Monoclinic CaSbN from first principles

This crystal was modelled from CaAsN (P21/m) by replacing As by Sb.

PBEsol: plane-wave DFT (our DFT code), gave the structure
PET-OMAD-S: machine-learned potential, relaxed for itself
r2SCAN: meta-GGA DFT (our DFT code), relaxed for itself
PBE0: hybrid DFT (VASP), relaxed for itself

Computing times, on virtual CPUs of a shared AMD EPYC server
Method | k-points | One run
PBEsol (our DFT code) | 8×9×7 | 54 s on 1 CPU
mTASK (VASP) | 8×9×7 | not given
r2SCAN (our DFT code) | 8×9×7 | 48 s on 1 CPU
PBE0 (VASP) | 3×4×3 | not given
HSE06 (our DFT code) | 8×9×7 | 49 s on 6 CPUs
PET-OMAD-S | n/a | under 1 s on 1 CPU
One run is the wall time to compute the 6-atom cell from scratch, at fixed geometry with those k-points, plus any analysis of its bands, orbitals and charges, which differs between methods. Semilocal runs correct the energies, forces and stresses of PBE0 (VASP) for a coarse k-mesh, and a single run's time leaves them out.

PBE0 is a global hybrid on PBE.

Property | PBEsol | PET-OMAD-S | r2SCAN | PBE0
Formation energy (eV/atom) | −0.621 | −0.653 | −0.687 | n/a
Volume per atom (Å³) | 20.15 | 20.12 | 20.75 | 20.74
Bulk modulus (GPa) | 58 | 53 | 58 | n/a
Shear modulus (GPa) | 28 | 27 | 30 | n/a
Debye temperature from elasticity (K) | 295 | 288 | 307 | n/a
Highest TO phonon at Γ (cm⁻¹) | 619 | 634 | 632 | n/a

It has no band gap in PBEsol.

At 0 K, PBEsol finds no imaginary vibration at the zone centre.

{"space_group": "P21/m (No. 11)", "abc_angstrom": [4.876, 4.323, 5.735], "angles": [90, 90.83, 90], "sites": [["N", "2e", 0.2516, 0.25, 0.6136], ["Ca", "2e", 0.2462, 0.75, 0.4411], ["Sb", "2e", 0.2832, 0.25, 0.9657]]}

Ca has 4 N at 2.38 to 2.47 Å.